BaSrPtO4 (I4mm)

This crystal was built from BaSrIrO4 (I4mm; itself made from Sr2IrO4 by substitution) by replacing Ir by Pt.

Structure relaxed by PBE in the program VASP. Also run on that structure: LAK (VASP). Relaxed separately: the machine-learned potential MACE-MPA-0.

Computing times, on virtual CPUs of a shared server
Method | k-points | One run
PBE (VASP) | 9×9×9 | 2.7 min on 1 CPU
LAK (VASP) | 9×9×9 | 4.4 min on 2 CPUs
MACE-MPA-0 | n/a | under 1 s on 1 CPU
One run is the wall time to compute the 7-atom cell from scratch, at fixed geometry with those k-points, plus any analysis of its bands, orbitals and charges, which differs between methods.

The density of states is a broadened average over interpolated bands, and can be 20% or more from the value at the Fermi level itself. The orbitals' densities at the program's own Fermi level add up to more than the PBE density of states. Two such values in three are over 10% too low, and some by half.

The crystal is tetragonal (I4mm). Its primitive cell in POSCAR format:
BaSrPtO4
1.0
4.0498 0 0
0 0 -4.0498
2.0249 6.5337 2.0249
O Sr Ba Pt
4 1 1 1
Direct
0.0157 0.4843 0.9686
0.5157 0.9843 0.9686
0.8338 0.1662 0.3324
0.1529 0.8471 0.6943
0.6397 0.3603 0.7205
0.349 0.651 0.3019
0.9932 0.0068 0.0136

Property | Method and value
Formation energy (eV/atom) | PBE gives −1.816, MACE-MPA-0 gives −1.949
Volume per atom (Å³) | PBE gives 15.31, MACE-MPA-0 gives 15.41
Density of states at E_F (states/eV per atom) | PBE gives 0.18, LAK gives 0.08

It has no band gap in PBE, and the states at the Fermi level are mainly Pt d and O p.

At 0 K, MACE-MPA-0 finds a vibration that is very soft or unstable.